Relaxed structures: V2CGe

One point defect at a time was put into V2CGe: C vacancy; V vacancy (site 1 of 2). The perfect cell has 28 atoms. Its lattice was held, and the atoms relaxed.

A neutral C vacancy in V2CGe (R3m), 28-atom cell, relaxed in r2SCAN:
{"group": "R3", "cell": {"a": 7.852, "c": 18.39}, "sites": [["C", "9b", 0.0473, 0.809, 0.6293], ["C", "9b", 0.1423, 0.4288, 0.9627], ["Ge", "3a", 0, 0, 0.1287], ["Ge", "9b", 0.0454, 0.8093, 0.7977], ["Ge", "9b", 0.1405, 0.4262, 0.1319], ["V", "3a", 0, 0, 0.3567], ["V", "3a", 0, 0, 0.5712], ["V", "9b", 0.0452, 0.8082, 0.2376], ["V", "9b", 0.049, 0.8056, 0.0226], ["V", "9b", 0.1419, 0.4285, 0.3559], ["V", "9b", 0.1433, 0.4288, 0.5719]]}

A neutral V vacancy (site 1 of 2) in V2CGe (R3m), 28-atom cell, relaxed in r2SCAN:
{"group": "R3", "cell": {"a": 7.852, "c": 18.39}, "sites": [["C", "3a", 0, 0, 0.3927], ["C", "9b", 0.0476, 0.8062, 0.0568], ["C", "9b", 0.1391, 0.4281, 0.3911], ["Ge", "3a", 0, 0, 0.5604], ["Ge", "9b", 0.0466, 0.809, 0.2264], ["Ge", "9b", 0.148, 0.4387, 0.5622], ["V", "3a", 0, 0, 0.7855], ["V", "9b", 0.0446, 0.8064, 0.6664], ["V", "9b", 0.0524, 0.8138, 0.4522], ["V", "9b", 0.1456, 0.4283, 0], ["V", "9b", 0.1486, 0.4359, 0.7816]]}
